Computed properties of ZrTi2B2 (I4/mmm)

ZrTi2B2 was built from ZrV2B2 (I4/mmm) by replacing V by Ti.

The geometry is from PBEsol (our DFT code, 420 eV cutoff) under symmetry constraints. Values from the machine-learned potential SevenNet-0 follow a separate relaxation.

Computing times, on virtual CPUs of a shared AMD EPYC server
Method | k-points | One run
PBEsol (our DFT code) | 10×10×10 | 15 s on 1 CPU
r2SCAN (our DFT code) | 10×10×10 | 26 s on 1 CPU
TM (VASP) | 10×10×10 | not given
HSE06 (our DFT code) | 8×8×8 | 41 s on 2 CPUs
RPA@r2SCAN (VASP) | n/a | not given
SevenNet-0 | n/a | under 1 s on 1 CPU
PBEsol+DMFT (w2dynamics) | 16×16×16 | not given
One run is the wall time to compute the 5-atom cell from scratch, at fixed geometry with those k-points, plus any analysis of its bands, orbitals and charges, which differs between methods. The RPA's time for a cell covers about twenty starts of its program, on the primitive cell and several k-meshes, which count as one run. DMFT's k-points and times are for primitive cells, which can have fewer atoms, and one run covers its bands and all the iterations of its loop.

The plasma energy is the unscreened one, from the bands' slopes on the Fermi surface, which was sampled on a fine grid of its own, and not on the k-mesh. It is not the plasmon's energy, which is shifted by transitions between bands. Among metals that have been measured, Drude fits to optical data mostly come within 10% of such values for simple and noble metals. They are up to about 40% lower for transition metals and their compounds, and lower still for strongly correlated ones. The mean over directions is a root mean square. The resistivity is only the part that phonons cause in a perfect, ordered crystal, by the Boltzmann equation with harmonic phonons and no thermal expansion. In tests, half of 74 compounds measured 1.1 to 2 times r2SCAN's value, or 1.2 to 2.1 times PBEsol's, in part from their defects. A quarter measured more, carbides often several times as much, and a few about a third less than was computed. The mean over directions is the inverse of the mean conductivity, and is near a polycrystal's value.

The crystal is tetragonal (I4/mmm). Its primitive cell in extended XYZ format, in Å:
5
Lattice="0 -3.4982 0 -3.4982 0 0 1.7491 -1.7491 -5.1137" pbc="T T T"
B -1.749 -1.749 -0.864
B 0 -3.498 -4.25
Ti -1.749 -3.498 -2.557
Ti 0 -1.749 -2.557
Zr 0 0 0

Method | Formation energy (eV/atom) | Volume per atom (Å³) | Resistivity from phonons at 300 K (mean over directions), in μΩ cm | Drude plasma energy (mean over directions), in eV
PBEsol | −0.538 | 12.52 | 25.7 | 5.07
SevenNet-0 | −0.517 | 13.02 | n/a | n/a

It has no band gap in PBEsol, and the states at the Fermi level are mainly Ti d. It has none in HSE06 either. Dynamical mean-field theory (PBEsol+DMFT in w2dynamics; U = 3.7 eV and J = 0.57 eV on Ti d) describes the paramagnet at 600 K. Such results depend on U and J. The paramagnet is a Fermi liquid. It has a mass enhancement of 1.2 and no large unscreened d moment.

At 0 K, PBEsol finds no imaginary vibration in a supercell of 320 atoms. The RPA's numerical error is about 5 meV per atom in a crystal with a clear gap and 15 in one without, or at times three times that, so it doesn't resolve smaller differences. In RPA@r2SCAN (VASP), at the PBEsol geometry and so with some strain energy, this crystal's formation energy from the elements is −0.472 eV/atom.